Computed properties of Ta2NbMo2Rh (I4/mmm)

This crystal was built from Ta3Mo2Rh (P4/mmm) by replacing 33.3% of the Ta by Nb in an ordered pattern.

Method
The geometry is from r2SCAN (500 eV cutoff) under symmetry constraints. Values from PBEsol and the machine-learned potential PET-MAD-S 1.6 follow a separate relaxation.

Computing times, on virtual CPUs of a shared AMD EPYC server
Method | k-points | One run
r2SCAN | 7×7×7 | 81 s on 1 CPU
PBEsol | 7×7×7 | 46 s on 1 CPU
r2SCAN+SOC | 7×7×7 | 1.7 min on 2 CPUs
PET-MAD-S 1.6 | n/a | under 1 s on 1 CPU
One run is the wall time to compute the 12-atom cell from scratch, at fixed geometry with those k-points, plus any analysis of its bands, orbitals and charges, which differs between methods.

The density of states is a broadened average over interpolated bands, and can be 20% or more from the value at the Fermi level itself.

Structure
{"space_group": "I4/mmm (No. 139)", "abc_angstrom": [4.551, 4.551, 19.052], "angles": [90, 90, 90], "sites": [["Mo", "8g", 0, 0.5, 0.0856], ["Rh", "4d", 0, 0.5, 0.25], ["Ta", "2a", 0, 0, 0], ["Ta", "2b", 0, 0, 0.5], ["Nb", "4e", 0, 0, 0.1644], ["Ta", "4e", 0, 0, 0.3342]]}

Properties
Property | r2SCAN | PBEsol | PET-MAD-S 1.6
Formation energy (eV/atom) | −0.284 | −0.255 | −0.332
Volume per atom (Å³) | 16.44 | 16.12 | 16.46
Bulk modulus (GPa) | n/a | 243 | 193
Density of states within 0.4 eV of E_F (states/eV per atom) | 0.63 | 0.68 | n/a
Shear modulus (GPa) | n/a | 77 | 80
Debye temperature from elasticity (K) | n/a | 324 | 330

It has no band gap in r2SCAN.

Stability
At 0 K, r2SCAN finds no imaginary vibration at the zone centre.